Relaxed structures: Al2B2AsP3

In Al2B2AsP3, every Al atom was replaced by Ga or In. Each began in the structure of Al2B2AsP3, and the atoms and the lattice relaxed within its symmetry.

Al2B2AsP3 (Pm), relaxed in r2SCAN (our DFT code):
{"group": "Pm", "cell": {"a": 5.83, "b": 3.525, "c": 6.364, "beta": 90.17}, "sites": [["Al", "1a", 0.5022, 0, 0.5818], ["Al", "1b", 0.005, 0.5, 0.4253], ["As", "1b", 0.857, 0.5, 0.0659], ["B", "1a", 0.0031, 0, 0.9266], ["B", "1b", 0.4849, 0.5, 0.0662], ["P", "1a", 0.3537, 0, 0.9333], ["P", "1a", 0.8969, 0, 0.6338], ["P", "1b", 0.3971, 0.5, 0.3671]]}

Al2B2AsP3 (Pm), relaxed in LDA (VASP):
{"group": "Pm", "cell": {"a": 5.76, "b": 3.486, "c": 6.332, "beta": 90.19}, "sites": [["Al", "1a", 0.5006, 0, 0.5807], ["Al", "1b", 0.0038, 0.5, 0.4266], ["As", "1b", 0.8567, 0.5, 0.0663], ["B", "1a", 0.0041, 0, 0.9295], ["B", "1b", 0.4852, 0.5, 0.0629], ["P", "1a", 0.3537, 0, 0.9334], ["P", "1a", 0.8976, 0, 0.6385], ["P", "1b", 0.3983, 0.5, 0.3622]]}

Al2B2AsP3 (Pm), relaxed in r2SCAN-L (VASP):
{"group": "Pm", "cell": {"a": 5.832, "b": 3.522, "c": 6.343, "beta": 90.17}, "sites": [["Al", "1a", 0.5035, 0, 0.5821], ["Al", "1b", 0.0061, 0.5, 0.4253], ["As", "1b", 0.8566, 0.5, 0.0661], ["B", "1a", 0.003, 0, 0.9257], ["B", "1b", 0.4837, 0.5, 0.0668], ["P", "1a", 0.3533, 0, 0.933], ["P", "1a", 0.8968, 0, 0.6324], ["P", "1b", 0.397, 0.5, 0.3686]]}

Al2B2AsP3 (Pm), relaxed in r2SCAN+SOC (our DFT code):
{"group": "Pm", "cell": {"a": 5.831, "b": 3.525, "c": 6.362, "beta": 90.16}, "sites": [["Al", "1a", 0.5023, 0, 0.5817], ["Al", "1b", 0.0049, 0.5, 0.4253], ["As", "1b", 0.857, 0.5, 0.0659], ["B", "1a", 0.0031, 0, 0.9266], ["B", "1b", 0.4849, 0.5, 0.0661], ["P", "1a", 0.3537, 0, 0.9333], ["P", "1a", 0.8969, 0, 0.6339], ["P", "1b", 0.3971, 0.5, 0.3671]]}

Al2B2AsP3 (Pm), relaxed in B3PW91 (VASP):
{"group": "Pm", "cell": {"a": 5.82, "b": 3.521, "c": 6.358, "beta": 90.17}, "sites": [["Al", "1a", 0.5024, 0, 0.5819], ["Al", "1b", 0.005, 0.5, 0.4253], ["As", "1b", 0.8566, 0.5, 0.0654], ["B", "1a", 0.003, 0, 0.9267], ["B", "1b", 0.4844, 0.5, 0.066], ["P", "1a", 0.3535, 0, 0.9337], ["P", "1a", 0.8975, 0, 0.6342], ["P", "1b", 0.3976, 0.5, 0.3669]]}

Ga2B2AsP3 (Pm), relaxed in PBEsol (our DFT code):
{"group": "Pm", "cell": {"a": 5.813, "b": 3.513, "c": 6.255, "beta": 90.18}, "sites": [["As", "1b", 0.8544, 0.5, 0.0625], ["B", "1a", 0.0023, 0, 0.9252], ["B", "1b", 0.4831, 0.5, 0.0677], ["Ga", "1a", 0.5049, 0, 0.5855], ["Ga", "1b", 0.007, 0.5, 0.422], ["P", "1a", 0.3518, 0, 0.9362], ["P", "1a", 0.8983, 0, 0.63], ["P", "1b", 0.3982, 0.5, 0.371]]}

Ga2B2AsP3 (Pm), relaxed in LDA (VASP):
{"group": "Pm", "cell": {"a": 5.782, "b": 3.493, "c": 6.21, "beta": 90.19}, "sites": [["As", "1b", 0.8545, 0.5, 0.0628], ["B", "1a", 0.0024, 0, 0.9249], ["B", "1b", 0.4831, 0.5, 0.0679], ["Ga", "1a", 0.5051, 0, 0.5855], ["Ga", "1b", 0.0072, 0.5, 0.4221], ["P", "1a", 0.3519, 0, 0.9359], ["P", "1a", 0.898, 0, 0.6292], ["P", "1b", 0.3978, 0.5, 0.3718]]}

Ga2B2AsP3 (Pm), relaxed in r2SCAN-L (VASP):
{"group": "Pm", "cell": {"a": 5.853, "b": 3.535, "c": 6.276, "beta": 90.2}, "sites": [["As", "1b", 0.8548, 0.5, 0.0623], ["B", "1a", 0.0021, 0, 0.9222], ["B", "1b", 0.4823, 0.5, 0.0704], ["Ga", "1a", 0.5058, 0, 0.5864], ["Ga", "1b", 0.0078, 0.5, 0.4216], ["P", "1a", 0.3516, 0, 0.936], ["P", "1a", 0.898, 0, 0.6272], ["P", "1b", 0.3975, 0.5, 0.3739]]}

Ga2B2AsP3 (Pm), relaxed in r2SCAN+SOC (our DFT code):
{"group": "Pm", "cell": {"a": 5.847, "b": 3.531, "c": 6.267, "beta": 90.17}, "sites": [["As", "1b", 0.855, 0.5, 0.0628], ["B", "1a", 0.0018, 0, 0.923], ["B", "1b", 0.4831, 0.5, 0.0702], ["Ga", "1a", 0.5057, 0, 0.5857], ["Ga", "1b", 0.0075, 0.5, 0.4215], ["P", "1a", 0.3521, 0, 0.9357], ["P", "1a", 0.8976, 0, 0.6271], ["P", "1b", 0.3971, 0.5, 0.374]]}

Ga2B2AsP3 (Pm), relaxed in HSE06 (VASP):
{"group": "Pm", "cell": {"a": 5.83, "b": 3.523, "c": 6.271, "beta": 90.18}, "sites": [["As", "1b", 0.8546, 0.5, 0.0623], ["B", "1a", 0.0017, 0, 0.9242], ["B", "1b", 0.483, 0.5, 0.0689], ["Ga", "1a", 0.5054, 0, 0.5856], ["Ga", "1b", 0.0072, 0.5, 0.4217], ["P", "1a", 0.3518, 0, 0.9362], ["P", "1a", 0.8984, 0, 0.629], ["P", "1b", 0.3979, 0.5, 0.3721]]}

In2B2AsP3 (Pm), relaxed in r2SCAN (our DFT code):
{"group": "Pm", "cell": {"a": 6.015, "b": 3.641, "c": 6.718, "beta": 90.29}, "sites": [["As", "1b", 0.8494, 0.5, 0.0529], ["B", "1a", 0.002, 0, 0.9288], ["B", "1b", 0.4818, 0.5, 0.0658], ["In", "1a", 0.5012, 0, 0.5899], ["In", "1b", 0.0029, 0.5, 0.4162], ["P", "1a", 0.3455, 0, 0.9455], ["P", "1a", 0.9088, 0, 0.6512], ["P", "1b", 0.4085, 0.5, 0.3497]]}

In2B2AsP3 (Pm), relaxed in PBEsol (our DFT code):
{"group": "Pm", "cell": {"a": 5.958, "b": 3.605, "c": 6.708, "beta": 90.32}, "sites": [["As", "1b", 0.8492, 0.5, 0.0519], ["B", "1a", 0.0029, 0, 0.9308], ["B", "1b", 0.482, 0.5, 0.0633], ["In", "1a", 0.4993, 0, 0.5906], ["In", "1b", 0.0017, 0.5, 0.4159], ["P", "1a", 0.3457, 0, 0.9465], ["P", "1a", 0.9093, 0, 0.654], ["P", "1b", 0.4099, 0.5, 0.3469]]}

In2B2AsP3 (Pm), relaxed in LDA (VASP):
{"group": "Pm", "cell": {"a": 5.93, "b": 3.586, "c": 6.656, "beta": 90.33}, "sites": [["As", "1b", 0.8492, 0.5, 0.0525], ["B", "1a", 0.0029, 0, 0.931], ["B", "1b", 0.482, 0.5, 0.0631], ["In", "1a", 0.4998, 0, 0.5902], ["In", "1b", 0.0022, 0.5, 0.4163], ["P", "1a", 0.3457, 0, 0.9461], ["P", "1a", 0.9089, 0, 0.6535], ["P", "1b", 0.4093, 0.5, 0.3473]]}

In2B2AsP3 (Pm), relaxed in r2SCAN-L (VASP):
{"group": "Pm", "cell": {"a": 6.018, "b": 3.646, "c": 6.734, "beta": 90.32}, "sites": [["As", "1b", 0.8492, 0.5, 0.0522], ["B", "1a", 0.0024, 0, 0.9282], ["B", "1b", 0.4809, 0.5, 0.0663], ["In", "1a", 0.5011, 0, 0.5905], ["In", "1b", 0.0029, 0.5, 0.4158], ["P", "1a", 0.345, 0, 0.9461], ["P", "1a", 0.9095, 0, 0.6514], ["P", "1b", 0.4091, 0.5, 0.3494]]}

In2B2AsP3 (Pm), relaxed in r2SCAN+SOC (our DFT code):
{"group": "Pm", "cell": {"a": 6.014, "b": 3.641, "c": 6.716, "beta": 90.29}, "sites": [["As", "1b", 0.8494, 0.5, 0.053], ["B", "1a", 0.0019, 0, 0.9287], ["B", "1b", 0.4818, 0.5, 0.0659], ["In", "1a", 0.5012, 0, 0.5899], ["In", "1b", 0.003, 0.5, 0.4162], ["P", "1a", 0.3454, 0, 0.9455], ["P", "1a", 0.9087, 0, 0.651], ["P", "1b", 0.4084, 0.5, 0.3498]]}

In2B2AsP3 (Pm), relaxed in B3PW91 (VASP):
{"group": "Pm", "cell": {"a": 6.011, "b": 3.639, "c": 6.708, "beta": 90.29}, "sites": [["As", "1b", 0.8492, 0.5, 0.0527], ["B", "1a", 0.0017, 0, 0.9289], ["B", "1b", 0.4813, 0.5, 0.0657], ["In", "1a", 0.5018, 0, 0.5898], ["In", "1b", 0.0033, 0.5, 0.4163], ["P", "1a", 0.3453, 0, 0.9456], ["P", "1a", 0.909, 0, 0.6511], ["P", "1b", 0.4085, 0.5, 0.3499]]}

In2B2AsP3 (Pm), relaxed in HSE06 (VASP):
{"group": "Pm", "cell": {"a": 5.989, "b": 3.625, "c": 6.699, "beta": 90.28}, "sites": [["As", "1b", 0.8492, 0.5, 0.0528], ["B", "1a", 0.0017, 0, 0.9299], ["B", "1b", 0.4819, 0.5, 0.0648], ["In", "1a", 0.5011, 0, 0.5898], ["In", "1b", 0.0028, 0.5, 0.4163], ["P", "1a", 0.3456, 0, 0.9456], ["P", "1a", 0.909, 0, 0.6519], ["P", "1b", 0.4087, 0.5, 0.349]]}

Ga2B2AsP3 (Pm), held on the lattice of Al2B2AsP3, relaxed in r2SCAN (our DFT code):
{"group": "Pm", "cell": {"a": 5.831, "b": 3.525, "c": 6.363, "beta": 90.17}, "sites": [["As", "1b", 0.8558, 0.5, 0.0635], ["B", "1a", 0.0017, 0, 0.9225], ["B", "1b", 0.4832, 0.5, 0.0704], ["Ga", "1a", 0.5047, 0, 0.5854], ["Ga", "1b", 0.0065, 0.5, 0.4218], ["P", "1a", 0.3527, 0, 0.9353], ["P", "1a", 0.8979, 0, 0.6288], ["P", "1b", 0.3974, 0.5, 0.3724]]}

Ga2B2AsP3 (Pm), held on the lattice of Al2B2AsP3, relaxed in PBEsol (our DFT code):
{"group": "Pm", "cell": {"a": 5.785, "b": 3.503, "c": 6.366, "beta": 90.19}, "sites": [["As", "1b", 0.8554, 0.5, 0.0634], ["B", "1a", 0.0022, 0, 0.9247], ["B", "1b", 0.4832, 0.5, 0.068], ["Ga", "1a", 0.5035, 0, 0.5851], ["Ga", "1b", 0.0055, 0.5, 0.4223], ["P", "1a", 0.3527, 0, 0.9356], ["P", "1a", 0.8988, 0, 0.6321], ["P", "1b", 0.3986, 0.5, 0.3689]]}

Ga2B2AsP3 (Pm), held on the lattice of Al2B2AsP3, relaxed in LDA (VASP):
{"group": "Pm", "cell": {"a": 5.761, "b": 3.487, "c": 6.332, "beta": 90.2}, "sites": [["As", "1b", 0.8556, 0.5, 0.0637], ["B", "1a", 0.0023, 0, 0.9241], ["B", "1b", 0.483, 0.5, 0.0685], ["Ga", "1a", 0.5037, 0, 0.5852], ["Ga", "1b", 0.0058, 0.5, 0.4223], ["P", "1a", 0.3528, 0, 0.9353], ["P", "1a", 0.8985, 0, 0.6312], ["P", "1b", 0.3983, 0.5, 0.3698]]}

Ga2B2AsP3 (Pm), held on the lattice of Al2B2AsP3, relaxed in r2SCAN-L (VASP):
{"group": "Pm", "cell": {"a": 5.832, "b": 3.522, "c": 6.343, "beta": 90.17}, "sites": [["As", "1b", 0.8554, 0.5, 0.0631], ["B", "1a", 0.0022, 0, 0.9223], ["B", "1b", 0.4824, 0.5, 0.0702], ["Ga", "1a", 0.505, 0, 0.5859], ["Ga", "1b", 0.0069, 0.5, 0.4219], ["P", "1a", 0.3522, 0, 0.9355], ["P", "1a", 0.8982, 0, 0.6289], ["P", "1b", 0.3977, 0.5, 0.3723]]}

Ga2B2AsP3 (Pm), held on the lattice of Al2B2AsP3, relaxed in r2SCAN+SOC (our DFT code):
{"group": "Pm", "cell": {"a": 5.831, "b": 3.525, "c": 6.363, "beta": 90.16}, "sites": [["As", "1b", 0.8558, 0.5, 0.0634], ["B", "1a", 0.0017, 0, 0.9225], ["B", "1b", 0.4831, 0.5, 0.0705], ["Ga", "1a", 0.5048, 0, 0.5855], ["Ga", "1b", 0.0064, 0.5, 0.4216], ["P", "1a", 0.3527, 0, 0.9353], ["P", "1a", 0.898, 0, 0.6287], ["P", "1b", 0.3974, 0.5, 0.3725]]}

Ga2B2AsP3 (Pm), held on the lattice of Al2B2AsP3, relaxed in HSE06 (VASP):
{"group": "Pm", "cell": {"a": 5.803, "b": 3.511, "c": 6.351, "beta": 90.17}, "sites": [["As", "1b", 0.8554, 0.5, 0.063], ["B", "1a", 0.0017, 0, 0.924], ["B", "1b", 0.4832, 0.5, 0.069], ["Ga", "1a", 0.5042, 0, 0.5853], ["Ga", "1b", 0.006, 0.5, 0.4218], ["P", "1a", 0.3525, 0, 0.9358], ["P", "1a", 0.8987, 0, 0.6307], ["P", "1b", 0.3983, 0.5, 0.3704]]}
